Relaxed structures: SrTiO3

The crystal structure of SrTiO3 was changed from P63/mmc to Pm-3m or I4/mcm. The composition was held, and the atoms and the lattice relaxed within each structure's symmetry.

SrTiO3 (P63/mmc), unstable to distortion according to a learned potential, relaxed in revPBE (SIESTA):
{"group": "P6_3/mmc", "cell": {"a": 5.662, "c": 13.949}, "sites": [["O", "6h", 0.0236, 0.5118, 0.75], ["O", "12k", 0.1646, 0.3293, 0.5818], ["Sr", "2b", 0, 0, 0.25], ["Sr", "4f", "1/3", "2/3", 0.1028], ["Ti", "2a", 0, 0, 0], ["Ti", "4f", "1/3", "2/3", 0.6534]]}
